Relaxed structures: VNi3Te8

Biaxial strain was applied to a sheet of VNi3Te8 in its plane. Positive strain is tensile. Only the atoms relaxed in the strained cells.

A sheet of VNi3Te8, spin-polarized, not the ground state, unstable to distortion according to a learned potential, relaxed in PBEsol:
12
Lattice="3.6298 0 0 0 12.3844 0 0 0 15.9838" pbc="T T F"
Te 0 7.22 6.322
Te 1.815 4.081 6.389
Te 0 1.051 6.606
Te 1.815 10.286 6.612
Ni 1.815 0 7.992
Ni 0 3.235 7.967
V 1.815 6.192 7.992
Ni 0 9.15 8.017
Te 1.815 2.098 9.372
Te 0 11.334 9.378
Te 1.815 8.304 9.595
Te 0 5.165 9.661

A sheet of VNi3Te8, +0.75% biaxial strain in its plane, spin-polarized, relaxed in PBEsol:
12
Lattice="3.6577 0 0 0 12.4797 0 0 0 15.9838" pbc="T T F"
Te 0 7.288 6.341
Te 1.829 4.099 6.415
Te 0 1.051 6.619
Te 1.829 10.364 6.627
Ni 1.829 0 7.992
Ni 0 3.233 7.971
V 1.829 6.24 7.992
Ni 0 9.247 8.013
Te 1.829 2.116 9.357
Te 0 11.428 9.365
Te 0 5.192 9.643
Te 1.829 8.381 9.569

A sheet of VNi3Te8, +1.5% biaxial strain in its plane, spin-polarized, relaxed in PBEsol:
12
Lattice="3.6849 0 0 0 12.5726 0 0 0 15.9838" pbc="T T F"
Te 1.842 4.12 6.443
Te 0 7.352 6.356
Te 0 1.055 6.634
Te 1.842 10.441 6.638
Ni 1.842 0 7.992
Ni 0 3.236 7.978
V 1.842 6.286 7.992
Ni 0 9.337 8.006
Te 1.842 2.132 9.346
Te 0 11.517 9.35
Te 1.842 8.453 9.541
Te 0 5.22 9.628

A sheet of VNi3Te8, +2.25% biaxial strain in its plane, spin-polarized, relaxed in PBEsol:
12
Lattice="3.7121 0 0 0 12.6655 0 0 0 15.9838" pbc="T T F"
Te 0 7.418 6.373
Te 1.856 4.142 6.468
Te 0 1.058 6.645
Te 1.856 10.52 6.65
Ni 1.856 0 7.992
Ni 0 3.241 7.981
V 1.856 6.333 7.992
Ni 0 9.425 8.003
Te 1.856 2.145 9.334
Te 0 11.608 9.339
Te 1.856 8.523 9.516
Te 0 5.248 9.61
